Relaxed structures: Sr2Si

Films of Sr2Si with (110) faces were cut to different thicknesses. Each has the bulk's composition, and bare surfaces. The in-plane lattice was held at the bulk's, and all atoms relaxed.

The (110) surface of Sr2Si (Pnma), 4.3 Å film, relaxed in PBEsol (VASP):
12
Lattice="9.4578 0 0 0 9.4874 0 0 0 17.1283" pbc="T T F"
Sr 6.728 3.487 6.791
Sr 4.365 7.94 6.991
Sr 9.344 0.919 7.796
Si 0.043 3.918 8.193
Si 6.265 0.646 8.311
Sr 8.185 6.808 8.487
Sr 3.396 2.065 8.641
Si 5.316 5.389 8.818
Si 2.08 8.662 8.936
Sr 2.236 5.663 9.333
Sr 7.216 3.196 10.137
Sr 4.853 8.231 10.337

The (110) surface of Sr2Si (Pnma), 6.4 Å film, relaxed in PBEsol (VASP):
18
Lattice="9.4578 0 0 0 9.4874 0 0 0 19.2741" pbc="T T F"
Sr 6.452 4.163 6.376
Sr 8.552 1.014 7.822
Sr 2.703 2.907 7.907
Sr 4.401 8.63 7.872
Sr 7.538 6.87 8.428
Si 8.975 4.123 8.47
Si 4.651 5.308 8.588
Si 1.704 0.043 9.201
Sr 1.766 6.304 9.154
Sr 6.456 3.183 10.12
Si 6.518 9.444 10.073
Si 3.571 4.18 10.686
Sr 0.684 2.618 10.846
Si 8.705 5.364 10.804
Sr 3.822 0.857 11.402
Sr 5.519 6.58 11.368
Sr 9.128 8.473 11.452
Sr 1.77 5.324 12.898

The (110) surface of Sr2Si (Pnma), 8.6 Å film, relaxed in PBEsol (VASP):
24
Lattice="9.4578 0 0 0 9.4874 0 0 0 21.4199" pbc="T T F"
Sr 6.98 3.356 7.043
Sr 4.837 8.804 7.216
Sr 9.318 0.485 7.479
Sr 2.75 5.552 7.655
Si 0.563 3.38 7.914
Si 5.749 6.008 7.914
Sr 8.738 6.148 8.778
Si 1.863 8.251 9.126
Si 6.314 1.137 9.304
Sr 2.976 1.765 9.506
Sr 5.72 4.224 10.419
Sr 5.015 7.816 10.512
Sr 9.306 3.072 10.907
Sr 8.601 8.968 11.001
Sr 1.888 6.509 11.914
Si 8.007 5.88 12.116
Si 3 3.507 12.294
Sr 5.584 1.404 12.641
Si 8.573 1.264 13.506
Si 4.3 8.123 13.506
Sr 2.114 0.808 13.765
Sr 5.003 5.229 13.941
Sr 0.027 4.06 14.204
Sr 7.341 8.099 14.377
